Orthorhombic ZrTaV2Si4 from first principles

ZrTaV2Si4 was derived from HfTaTi2Si4 (Pmm2; itself made from TiSi by substitution) by replacing Ti by V, then replacing Hf by Zr.

The geometry is from PBEsol (VASP, 500 eV cutoff) under symmetry constraints. Values from the machine-learned potential MACE-MPA-0 follow a separate relaxation.

Computing times, on virtual CPUs of a shared server
Method | k-points | One run
PBEsol (VASP) | 11×5×8 | 4 min on 1 CPU
MACE-MPA-0 | n/a | under 1 s on 1 CPU
One run is the wall time to compute the 8-atom cell from scratch, at fixed geometry with those k-points, plus any analysis of its bands, orbitals and charges, which differs between methods.

A machine-learned potential finds that this structure, once disturbed, distorts and gains at least 169 meV per atom. The density of states is a broadened average over interpolated bands, and can be 20% or more from the value at the Fermi level itself. The k-mesh alone can make changes of about 3% in the density of states, so its trend here is hardly resolved.

The crystal is orthorhombic (Pmmm). Its primitive cell in extended XYZ format, in Å:
8
Lattice="3.4762 0 0 0 7.5371 0 0 0 4.4681" pbc="T T T"
Si 0 5.682 2.461
Si 0 1.855 2.461
Si 1.738 2.001 0.227
Si 1.738 5.536 0.227
V 0 3.769 0.227
V 1.738 0 2.461
Zr 0 0 0.227
Ta 1.738 3.769 2.461

Property | PBEsol | MACE-MPA-0
Formation energy (eV/atom) | −0.358 | −0.278
Volume per atom (Å³) | 14.63 | 14.81
Density of states at E_F (states/eV per atom) | 0.62 | n/a

It has no band gap in PBEsol.

At 0 K, MACE-MPA-0 finds it unstable against strain.